Orthorhombic V6Mo3AlZn2 from first principles

V6Mo3AlZn2 was modelled from V2MoAl (Fm-3m) by replacing 66.7% of the Al by Zn in an ordered pattern.

Method
Our DFT code relaxed the cell in PBEsol, with our DFT code's soft PAW datasets, plane waves to 420 eV, Gaussian smearing of 0.1 eV. A copy was also relaxed with the machine-learned potential MACE-MPA-0 and BEEF-vdW (VASP).

Computing times, on virtual CPUs of a shared AMD EPYC server
Method | k-points | One run
PBEsol (our DFT code) | 7×7×7 | 52 s on 1 CPU
BEEF-vdW (VASP) | 7×7×7 | not given
r2SCAN (our DFT code) | 7×7×7 | 55 s on 1 CPU
MACE-MPA-0 | n/a | under 1 s on 1 CPU
One run is the wall time to compute the 12-atom cell from scratch, at fixed geometry with those k-points, plus any analysis of its bands, orbitals and charges, which differs between methods.

BEEF-vdW is a GGA with nonlocal correlation for dispersion forces, fitted with surface chemistry in mind. The density of states is a broadened average over interpolated bands, and can be 20% or more from the value at the Fermi level itself.

Structure
data_V6Mo3AlZn2
_symmetry_space_group_name_H-M 'Immm'
_symmetry_Int_Tables_number 71
_cell_length_a 4.265
_cell_length_b 6.038
_cell_length_c 12.783
_cell_angle_alpha 90
_cell_angle_beta 90
_cell_angle_gamma 90
loop_
_atom_site_label
_atom_site_fract_x
_atom_site_fract_y
_atom_site_fract_z
Zn1 0.5 0 0.1672
Al1 0 0.5 0
V1 0 0.2473 0.168
V2 0.5 0.2459 0
Mo1 0 0 0.3342
Mo2 0 0 0

Properties
Formation energy (eV/atom): PBEsol gives −0.023, MACE-MPA-0 gives −0.030, BEEF-vdW gives −0.014
Volume per atom (Å³): PBEsol gives 13.72, MACE-MPA-0 gives 13.95, BEEF-vdW gives 14.29
Bulk modulus (GPa): PBEsol gives 197, MACE-MPA-0 gives 173
Density of states within 0.4 eV of E_F (states/eV per atom): PBEsol gives 1.00, BEEF-vdW gives 1.07
Shear modulus (GPa): PBEsol gives 48, MACE-MPA-0 gives 62
Debye temperature from elasticity (K): PBEsol gives 354, MACE-MPA-0 gives 399

It has no band gap in PBEsol, and the states at the Fermi level are mainly V d.

Stability
At 0 K, PBEsol finds no imaginary vibration at the zone centre.